Relaxed structures: ThC

The outermost plane of Th on both faces of a (001) film of ThC was replaced by Y, Zr or Nb. The film has 6 atoms in its cell. They relaxed, at the in-plane lattice that an earlier step gave it.

A (001) film of ThC, about 8 Å thick, relaxed in PBEsol (our DFT code):
6
Lattice="3.7435 0 0 0 3.7435 0 0 0 18.2935" pbc="T T F"
Th 1.872 1.872 6.566
C 0 0 6.682
Th 0 0 9.147
C 1.872 1.872 9.147
C 0 0 11.611
Th 1.872 1.872 11.727

A (001) film of ThC, about 8 Å thick, relaxed in r2SCAN (VASP):
6
Lattice="3.7435 0 0 0 3.7435 0 0 0 18.2935" pbc="T T F"
Th 1.872 1.872 6.497
C 0 0 6.643
Th 0 0 9.147
C 1.872 1.872 9.147
C 0 0 11.651
Th 1.872 1.872 11.796

A (001) film of ThC, about 8 Å thick, with Y for the outermost Th, relaxed in PBEsol (our DFT code):
6
Lattice="3.7435 0 0 0 3.7435 0 0 0 18.1607" pbc="T T F"
Y 1.872 1.872 6.746
C 0 0 6.808
Th 0 0 9.08
C 1.872 1.872 9.08
C 0 0 11.353
Y 1.872 1.872 11.415

A (001) film of ThC, about 8 Å thick, with Y for the outermost Th, relaxed in r2SCAN (VASP):
6
Lattice="3.7435 0 0 0 3.7435 0 0 0 18.1607" pbc="T T F"
Y 1.872 1.872 6.703
C 0 0 6.776
Th 0 0 9.08
C 1.872 1.872 9.08
C 0 0 11.385
Y 1.872 1.872 11.458

A (001) film of ThC, about 8 Å thick, with Zr for the outermost Th, relaxed in PBEsol (our DFT code):
6
Lattice="3.7435 0 0 0 3.7435 0 0 0 18.1607" pbc="T T F"
C 0 0 6.682
Zr 1.872 1.872 6.809
Th 0 0 9.08
C 1.872 1.872 9.08
Zr 1.872 1.872 11.352
C 0 0 11.479

A (001) film of ThC, about 8 Å thick, with Zr for the outermost Th, relaxed in r2SCAN (VASP):
6
Lattice="3.7435 0 0 0 3.7435 0 0 0 18.1607" pbc="T T F"
C 0 0 6.652
Zr 1.872 1.872 6.76
Th 0 0 9.08
C 1.872 1.872 9.08
Zr 1.872 1.872 11.401
C 0 0 11.509

A (001) film of ThC, about 8 Å thick, with Nb for the outermost Th, relaxed in PBEsol (our DFT code):
6
Lattice="3.7435 0 0 0 3.7435 0 0 0 18.1607" pbc="T T F"
C 0 0 6.71
Nb 1.872 1.872 6.955
Th 0 0 9.08
C 1.872 1.872 9.08
Nb 1.872 1.872 11.206
C 0 0 11.451

A (001) film of ThC, about 8 Å thick, with Nb for the outermost Th, relaxed in r2SCAN (VASP):
6
Lattice="3.7435 0 0 0 3.7435 0 0 0 18.1607" pbc="T T F"
C 0 0 6.69
Nb 1.872 1.872 6.934
Th 0 0 9.08
C 1.872 1.872 9.08
Nb 1.872 1.872 11.227
C 0 0 11.47
